Monoclinic Ge2P3N from first principles

Ge2P3N was built from GeN2 (Pa-3) by replacing 75% of the N by P in an ordered pattern.

Method
GPAW relaxed the cell in PBEsol, with GPAW's PBE PAW data sets, plane waves to 850 eV, Gaussian smearing of 0.1 eV. A copy was also relaxed with the machine-learned potential PET-OMAD-S, r2SCAN (VASP) and LDA (our DFT code).

Computing times, on virtual CPUs of a shared AMD EPYC server
Method | k-points | One run
PBEsol (GPAW) | 7×7×7 | not given
LDA (our DFT code) | 7×7×7 | 64 s on 1 CPU
SCAN+rVV10 (VASP) | 7×7×7 | not given
r2SCAN (VASP) | 7×7×7 | not given
HSE06 (our DFT code) | 4×4×4 | 95 s on 2 CPUs
HSEsol (our DFT code) | 4×4×4 | 91 s on 2 CPUs
PET-OMAD-S | n/a | under 1 s on 1 CPU
One run is the wall time to compute the 12-atom cell from scratch, at fixed geometry with those k-points, plus any analysis of its bands, orbitals and charges, which differs between methods.

The formation energy's elemental references include orthorhombic P. The density of states is a broadened average over interpolated bands, and can be 20% or more from the value at the Fermi level itself.

Properties
Formation energy (eV/atom): PBEsol gives 0.119, PET-OMAD-S gives 0.109, r2SCAN gives 0.177, LDA gives 0.074
Volume per atom (Å³): PBEsol gives 16.04, PET-OMAD-S gives 16.14, r2SCAN gives 16.42, LDA gives 15.69
Bulk modulus (GPa): PET-OMAD-S gives 66
Density of states within 0.4 eV of E_F (states/eV per atom): PBEsol gives 0.17, r2SCAN gives 0.13, LDA gives 0.17
Shear modulus (GPa): PET-OMAD-S gives 40
Debye temperature from elasticity (K): PET-OMAD-S gives 399

It has no band gap in PBEsol.

Stability
At 0 K, PBEsol in our DFT code finds no imaginary vibration at the zone centre. In PBEsol it is unstable against its elements.

Structure
The crystal is monoclinic (P21). Its primitive cell in fractional coordinates:
a, b, c = 6.197, 5.802, 5.355 Å; α, β, γ = 89.41°, 90°, 90°
P 0.4046 0.4031 0.3864
P 0.622 0.6083 0.6082
P 0.0837 0.5857 0.9218
P 0.9046 0.0969 0.6136
P 0.122 0.8917 0.3918
P 0.5837 0.9143 0.0782
N 0.9465 0.4039 0.1158
N 0.4465 0.0961 0.8842
Ge 0.9384 0.0747 0.0524
Ge 0.5048 0.0155 0.5221
Ge 0.4384 0.4253 0.9476
Ge 0.0048 0.4845 0.4779